Computed properties of KGeO2H (Cmcm)

This crystal was modelled from KCO2H (Cmcm) by replacing C by Ge.

r2SCAN: meta-GGA DFT (VASP), gave the structure
DSH: dielectric-dependent hybrid DFT (VASP), at the r2SCAN geometry
PBEsol: plane-wave DFT (GPAW), relaxed for itself

Computing times, on virtual CPUs of a shared Intel Xeon server
Method | k-points | One run
r2SCAN (VASP) | 6×6×4 | not given
r2SCAN (GPAW) | 6×6×4 | 5 min on 8 CPUs
PBEsol (GPAW) | 6×6×4 | 3 min on 2 CPUs
mBJ (VASP) | 6×6×4 | not given
TASK (VASP) | 6×6×4 | not given
DSH (VASP) | 4×4×2 | not given
One run is the wall time to compute the 10-atom cell from scratch, at fixed geometry with those k-points, plus any analysis of its bands, orbitals and charges, which differs between methods. One run of DSH (VASP) leaves out the run for its permittivity.

DSH is the doubly screened hybrid on PBE, with full exact exchange at short range, a share 1/ε∞ at long range, and a range that follows from the valence electrons' density. By the cell's electronic permittivity in PBEsol, 1/ε∞ is 33.2%.

Property | r2SCAN | DSH | PBEsol
Band gap (eV) | 2.72 | 5.47 | 2.12
Formation energy (eV/atom) | −1.055 | n/a | −0.954
Volume per atom (Å³) | 16.79 | n/a | 16.71
Harmonic-mean electron mass (m_e) | 2.271 | n/a | 2.277
Harmonic-mean hole mass (m_e) | n/a | n/a | 1.24
Highest TO phonon at Γ (cm⁻¹) | n/a | n/a | 2066

In r2SCAN the gap is direct; the valence edge is mainly O p; the conduction edge is mainly O p and Ge p. The hybrid HSE06 in the program VASP has no result, as it relaxes the crystal to another structure. The machine-learned potential MACE-MPA-0+D3(BJ) has no result, as it relaxes the crystal to another structure.

At 0 K, PBEsol finds it unstable, with imaginary vibration at the zone centre (down to 69i cm⁻¹).

The crystal is orthorhombic (Cmcm). Its primitive cell in extended XYZ format, in Å:
10
Lattice="3.3459 -3.6017 0 3.3459 3.6017 0 0 0 6.9663" pbc="T T T"
H 3.346 -1.178 5.225
H 3.346 1.178 1.742
Ge 3.346 0.339 5.225
Ge 3.346 -0.339 1.742
O 4.812 1.173 5.225
O 1.88 -1.173 1.742
O 4.812 -1.173 1.742
O 1.88 1.173 5.225
K 0 0 3.483
K 0 0 0

K has 4 O at 2.82 Å; Ge has 1 H at 1.52 and 2 O at 1.69 Å.